Relaxed structures: WMoS2Te2

A uniaxial stress strained WMoS2Te2 along [1-100]. Positive strain is tensile. The atoms and the rest of the lattice relaxed, so that the only stress is the imposed one.

WMoS2Te2 (P3m1), -1.6% uniaxial strain along [1-100], relaxed in rev-vdW-DF2 (VASP):
{"group": "Cm", "cell": {"a": 5.706, "b": 3.36, "c": 13.316, "beta": 90.01}, "sites": [["Mo", "2a", 0.1667, 0.5, 0.7248], ["S", "2a", 0.1682, 0.5, 0.3875], ["S", "2a", 0.3318, 0, 0.6132], ["Te", "2a", 0.1679, 0.5, 0.1304], ["Te", "2a", 0.3321, 0, 0.8689], ["W", "2a", 0.3333, 0, 0.2752]]}

WMoS2Te2 (P3m1), -0.8% uniaxial strain along [1-100], relaxed in rev-vdW-DF2 (VASP):
{"group": "Cm", "cell": {"a": 5.753, "b": 3.354, "c": 13.297, "beta": 90.0}, "sites": [["Mo", "2a", 0.1665, 0.5, 0.275], ["S", "2a", 0.1676, 0.5, 0.6128], ["S", "2a", 0.3324, 0, 0.3865], ["Te", "2a", 0.1676, 0.5, 0.8696], ["Te", "2a", 0.3324, 0, 0.131], ["W", "2a", 0.3335, 0, 0.725]]}

WMoS2Te2 (P3m1), +0.8% uniaxial strain along [1-100], relaxed in rev-vdW-DF2 (VASP):
{"group": "Cm", "cell": {"a": 5.846, "b": 3.343, "c": 13.257, "beta": 90.02}, "sites": [["Mo", "2a", 0.3331, 0, 0.2751], ["S", "2a", 0.1659, 0.5, 0.3864], ["S", "2a", 0.3341, 0, 0.613], ["Te", "2a", 0.1658, 0.5, 0.1313], ["Te", "2a", 0.3343, 0, 0.8693], ["W", "2a", 0.1669, 0.5, 0.725]]}

WMoS2Te2 (P3m1), +1.6% uniaxial strain along [1-100], relaxed in rev-vdW-DF2 (VASP):
{"group": "Cm", "cell": {"a": 5.892, "b": 3.339, "c": 13.237, "beta": 90.0}, "sites": [["Mo", "2a", 0.3331, 0, 0.275], ["S", "2a", 0.1652, 0.5, 0.3862], ["S", "2a", 0.3349, 0, 0.6132], ["Te", "2a", 0.1652, 0.5, 0.1314], ["Te", "2a", 0.3348, 0, 0.8692], ["W", "2a", 0.1668, 0.5, 0.725]]}

WMoS2Te2 (P3m1), +1.6% uniaxial strain along [1-100], other dimensions held, relaxed in rev-vdW-DF2 (VASP):
{"group": "Cm", "cell": {"a": 5.892, "b": 3.348, "c": 13.259, "beta": 90.0}, "sites": [["Mo", "2a", 0.3332, 0, 0.275], ["S", "2a", 0.1654, 0.5, 0.3859], ["S", "2a", 0.3347, 0, 0.6135], ["Te", "2a", 0.1654, 0.5, 0.1317], ["Te", "2a", 0.3345, 0, 0.8689], ["W", "2a", 0.1668, 0.5, 0.725]]}
